SrPdSb (P-6m2)

The starting structure is a calculated one, made by putting other elements into a structure from the Materials Project or the Crystallography Open Database and relaxing it with the learned potential PET-OMat.

The geometry is from r2SCAN (our DFT code, 500 eV cutoff) under symmetry constraints. Single-point runs followed with the hybrid HSE06 (our DFT code) and the hybrid HISS+SOC (our DFT code). Values from PBEsol (our DFT code) follow a separate relaxation.

Computing times, on virtual CPUs of a shared AMD EPYC server
Method | k-points | One run
r2SCAN (our DFT code) | 9×9×8 | 35 s on 1 CPU
r2SCAN (VASP) | 9×9×8 | not given
PBEsol (our DFT code) | 9×9×8 | 21 s on 1 CPU
TASK (VASP) | 9×9×8 | not given
r2SCAN+D3(BJ)-ATM+SOC (our DFT code) | 9×9×8 | 83 s on 1 CPU
HSE06 (our DFT code) | 9×9×8 | 68 s on 4 CPUs
HISS+SOC (our DFT code) | 9×9×8 | 2.2 min on 16 CPUs
One run is the wall time to compute the 3-atom cell from scratch, at fixed geometry with those k-points, plus any analysis of its bands, orbitals and charges, which differs between methods.

The Fermi velocity is from interpolated bands, which at times puts it 10 to 20% too low. HSE06 tends to make a metal's bands too wide and its moments too large, so a GGA is often nearer to measurement. HISS+SOC tends to make a metal's bands too wide and its moments too large, so a GGA is often nearer to measurement. HISS is a doubly range-separated hybrid on PBE, with exact exchange only at middle range. The density of states is a broadened average over interpolated bands, and can be 20% or more from the value at the Fermi level itself.

data_SrPdSb
_symmetry_space_group_name_H-M 'P-6m2'
_symmetry_Int_Tables_number 187
_cell_length_a 4.564
_cell_length_b 4.564
_cell_length_c 4.506
_cell_angle_alpha 90
_cell_angle_beta 90
_cell_angle_gamma 120
loop_
_atom_site_label
_atom_site_fract_x
_atom_site_fract_y
_atom_site_fract_z
Sr1 0 0 0
Pd1 0.3333 0.6667 0.5
Sb1 0.6667 0.3333 0.5

At 0 K, PBEsol finds no imaginary vibration at the zone centre.

Property | r2SCAN | HSE06 | PBEsol | HISS+SOC
Formation energy (eV/atom) | −1.017 | n/a | −0.903 | n/a
Volume per atom (Å³) | 27.09 | n/a | 26.17 | n/a
Bulk modulus (GPa) | n/a | n/a | 60 | n/a
Density of states at E_F (states/eV per atom) | 0.50 | 0.44 | 0.51 | 0.43
Highest phonon at Γ (cm⁻¹) | n/a | n/a | 197 | n/a
Mean Fermi velocity (10⁵ m/s) | 6.1 | 7.1 | 5.9 | 7.0

It has no band gap in r2SCAN, and the states at the Fermi level are mainly Sb p and Pd d. It has none in HSE06 or HISS+SOC either.